Trigonal In5GaP3Sb3 from first principles

The starting structure is that of InP (F-43m), with 1/2 of the P replaced by Sb and 1/6 of the In replaced by Ga in one ordered arrangement.

How was it computed?
VASP relaxed the cell in r2SCAN, with PBE PAW potentials (P, Ga_d, In_d, Sb), a 450 eV cutoff, Gaussian smearing of 0.02 eV. A copy was also relaxed with PBEsol (VASP) and the machine-learned potential PET-MAD-S 1.6.

Computing times, on virtual CPUs of a shared Intel Xeon server
Method | k-points | One run
r2SCAN (VASP) | 7×7×1 | 7.6 min on 1 CPU
PBEsol (VASP) | 7×7×1 | 2.6 min on 1 CPU
rSCAN (VASP) | 7×7×1 | 25 min on 1 CPU
HSE06 (VASP) | 4×4×1 | 4.4 min on 12 CPUs
HSE12s (VASP) | 4×4×1 | 4.9 min on 12 CPUs
PET-MAD-S 1.6 | n/a | under 1 s on 1 CPU
One run is the wall time to compute the 12-atom cell from scratch, at fixed geometry with those k-points, plus any analysis of its bands, orbitals and charges, which differs between methods.

The formation energy's elemental references include orthorhombic P.

Where are the atoms?
The crystal is trigonal, P3m1 (No. 156), with a = 4.352 Å, c = 21.422 Å. Its sites are P 1a (0, 0, 0.1238), 1c (2/3, 1/3, 0.4635), 1b (1/3, 2/3, 0.7841); Ga 1b (1/3, 2/3, 0.6737); In 1a (0, 0, 0.0047), 1b (1/3, 2/3, 0.1598), 1c (2/3, 1/3, 0.3444), 1a (0, 0, 0.4996), 1c (2/3, 1/3, 0.8202); Sb 1b (1/3, 2/3, 0.2918), 1a (0, 0, 0.6322), 1c (2/3, 1/3, 0.9522). Ga has 1 P at 2.37 and 3 Sb at 2.67 Å.

What does the calculation predict?
Property | Method and value
Formation energy (eV/atom) | r2SCAN gives −0.258, PBEsol gives −0.104, PET-MAD-S 1.6 gives −0.262
Volume per atom (Å³) | r2SCAN gives 29.29, PBEsol gives 28.85, PET-MAD-S 1.6 gives 29.11
Bulk modulus (GPa) | PET-MAD-S 1.6 gives 53

It has no band gap in r2SCAN.

What is known of its stability?
At 0 K, PET-MAD-S 1.6 finds no imaginary vibration in a supercell of 48 atoms.